Relaxed structures: LuScNb2Si2

In LuScNb2Si2, every Lu atom was replaced by Ti, Y or La. Each began in the structure of LuScNb2Si2, and the atoms and the lattice relaxed within its symmetry.

LuScNb2Si2 (Ima2), relaxed in HSE06:
{"group": "Ima2", "cell": {"a": 7.526, "b": 8.184, "c": 14.875}, "sites": [["Lu", "4a", 0, 0, 0.1774], ["Lu", "4b", 0.25, 0.2488, 0.8223], ["Nb", "4b", 0.25, 0.5002, 0.5031], ["Nb", "4b", 0.25, 0.5002, 0.0046], ["Nb", "8c", 0.0015, 0.7497, 0.9962], ["Sc", "4a", 0, 0, 0.6746], ["Sc", "4b", 0.25, 0.749, 0.3254], ["Si", "4a", 0, 0, 0.375], ["Si", "4a", 0, 0, 0.8731], ["Si", "4b", 0.25, 0.2469, 0.6249], ["Si", "4b", 0.25, 0.7466, 0.1272]]}

ScTiNb2Si2 (Ima2), relaxed in PBEsol:
{"group": "Ima2", "cell": {"a": 7.097, "b": 7.972, "c": 14.418}, "sites": [["Nb", "4b", 0.25, 0.5006, 0.5055], ["Nb", "4b", 0.25, 0.5015, 0.0039], ["Nb", "8c", 0.0032, 0.2496, 0.995], ["Sc", "4a", 0, 0, 0.6798], ["Sc", "4b", 0.25, 0.7468, 0.8193], ["Si", "4a", 0, 0, 0.3638], ["Si", "4a", 0, 0, 0.8672], ["Si", "4b", 0.25, 0.2415, 0.1378], ["Si", "4b", 0.25, 0.7419, 0.632], ["Ti", "4a", 0, 0, 0.1785], ["Ti", "4b", 0.25, 0.2444, 0.3223]]}

ScTiNb2Si2 (Ima2), relaxed in HSE06:
{"group": "Ima2", "cell": {"a": 7.143, "b": 8.029, "c": 14.436}, "sites": [["Nb", "4b", 0.25, 0.0007, 0.5056], ["Nb", "4b", 0.25, 0.0018, 0.0047], ["Nb", "8c", 0.0038, 0.7491, 0.9945], ["Sc", "4a", 0, 0, 0.1794], ["Sc", "4b", 0.25, 0.2461, 0.8195], ["Si", "4a", 0, 0, 0.3677], ["Si", "4a", 0, 0, 0.8651], ["Si", "4b", 0.25, 0.2409, 0.6309], ["Si", "4b", 0.25, 0.7411, 0.1371], ["Ti", "4a", 0, 0, 0.6788], ["Ti", "4b", 0.25, 0.742, 0.3222]]}

YScNb2Si2 (Ima2), relaxed in PBEsol:
{"group": "Ima2", "cell": {"a": 7.48, "b": 8.16, "c": 15.024}, "sites": [["Nb", "4b", 0.25, 0.0007, 0.5031], ["Nb", "4b", 0.25, 0.0008, 0.0049], ["Nb", "8c", 0.002, 0.25, 0.4959], ["Sc", "4a", 0, 0, 0.1743], ["Sc", "4b", 0.25, 0.2483, 0.3261], ["Si", "4a", 0, 0, 0.374], ["Si", "4a", 0, 0, 0.8766], ["Si", "4b", 0.25, 0.2445, 0.1268], ["Si", "4b", 0.25, 0.7451, 0.623], ["Y", "4a", 0, 0, 0.6789], ["Y", "4b", 0.25, 0.748, 0.8202]]}

YScNb2Si2 (Ima2), relaxed in HSE06:
{"group": "Ima2", "cell": {"a": 7.634, "b": 8.15, "c": 15.083}, "sites": [["Nb", "4b", 0.25, 0.0008, 0.502], ["Nb", "4b", 0.25, 0.0009, 0.0041], ["Nb", "8c", 0.002, 0.2495, 0.997], ["Sc", "4a", 0, 0, 0.1725], ["Sc", "4b", 0.25, 0.2492, 0.3275], ["Si", "4a", 0, 0, 0.3754], ["Si", "4a", 0, 0, 0.8775], ["Si", "4b", 0.25, 0.2452, 0.1255], ["Si", "4b", 0.25, 0.7458, 0.6222], ["Y", "4a", 0, 0, 0.6784], ["Y", "4b", 0.25, 0.7483, 0.8211]]}

LaScNb2Si2 (Ima2), relaxed in PBEsol (doubtful: it relaxed to a cell whose proportions differ from the given one's by over 8%):
{"group": "Ima2", "cell": {"a": 7.61, "b": 8.088, "c": 15.785}, "sites": [["La", "4a", 0, 0, 0.1852], ["La", "4b", 0.25, 0.2491, 0.8131], ["Nb", "4b", 0.25, 0.5012, 0.5024], ["Nb", "4b", 0.25, 0.5024, 0.0024], ["Nb", "8c", 0.0024, 0.7495, 0.4974], ["Sc", "4a", 0, 0, 0.6662], ["Sc", "4b", 0.25, 0.7465, 0.3356], ["Si", "4a", 0, 0, 0.3844], ["Si", "4a", 0, 0, 0.8822], ["Si", "4b", 0.25, 0.2403, 0.6144], ["Si", "4b", 0.25, 0.7411, 0.1192]]}

LaScNb2Si2 (Ima2), relaxed in HSE06:
{"group": "Ima2", "cell": {"a": 7.959, "b": 7.882, "c": 16.052}, "sites": [["La", "4a", 0, 0, 0.1837], ["La", "4b", 0.25, 0.2444, 0.8153], ["Nb", "4b", 0.25, 0.5017, 0.5008], ["Nb", "4b", 0.25, 0.5025, 0.9991], ["Nb", "8c", 0.0022, 0.748, 0.0002], ["Sc", "4a", 0, 0, 0.6605], ["Sc", "4b", 0.25, 0.7478, 0.3399], ["Si", "4a", 0, 0, 0.385], ["Si", "4a", 0, 0, 0.8872], ["Si", "4b", 0.25, 0.2411, 0.6129], ["Si", "4b", 0.25, 0.7423, 0.1154]]}

LaScNb2Si2 (Ima2), held on the lattice of LuScNb2Si2, relaxed in r2SCAN:
{"group": "Ima2", "cell": {"a": 7.532, "b": 8.173, "c": 14.888}, "sites": [["La", "4a", 0, 0, 0.6861], ["La", "4b", 0.25, 0.7436, 0.3112], ["Nb", "4b", 0.25, 0.0012, 0.5015], ["Nb", "4b", 0.25, 0.0048, 0.0049], ["Nb", "8c", 0.0032, 0.2467, 0.4965], ["Sc", "4a", 0, 0, 0.1726], ["Sc", "4b", 0.25, 0.2453, 0.33], ["Si", "4a", 0, 0, 0.3737], ["Si", "4a", 0, 0, 0.8855], ["Si", "4b", 0.25, 0.2388, 0.1269], ["Si", "4b", 0.25, 0.7385, 0.6146]]}

LaScNb2Si2 (Ima2), held on the lattice of LuScNb2Si2, relaxed in PBEsol:
{"group": "Ima2", "cell": {"a": 7.39, "b": 8.148, "c": 14.807}, "sites": [["La", "4a", 0, 0, 0.6862], ["La", "4b", 0.25, 0.7429, 0.3108], ["Nb", "4b", 0.25, 0.0009, 0.5024], ["Nb", "4b", 0.25, 0.0046, 0.0055], ["Nb", "8c", 0.0036, 0.2465, 0.4958], ["Sc", "4a", 0, 0, 0.1744], ["Sc", "4b", 0.25, 0.2461, 0.3284], ["Si", "4a", 0, 0, 0.3731], ["Si", "4a", 0, 0, 0.8848], ["Si", "4b", 0.25, 0.2384, 0.1274], ["Si", "4b", 0.25, 0.7383, 0.6153]]}

LaScNb2Si2 (Ima2), held on the lattice of LuScNb2Si2, relaxed in HSE06:
{"group": "Ima2", "cell": {"a": 7.529, "b": 8.181, "c": 14.88}, "sites": [["La", "4a", 0, 0, 0.6856], ["La", "4b", 0.25, 0.7444, 0.3121], ["Nb", "4b", 0.25, 0.0015, 0.5012], ["Nb", "4b", 0.25, 0.0046, 0.0053], ["Nb", "8c", 0.0029, 0.2472, 0.4964], ["Sc", "4a", 0, 0, 0.1715], ["Sc", "4b", 0.25, 0.2463, 0.3308], ["Si", "4a", 0, 0, 0.3749], ["Si", "4a", 0, 0, 0.8857], ["Si", "4b", 0.25, 0.2405, 0.1254], ["Si", "4b", 0.25, 0.7399, 0.6145]]}
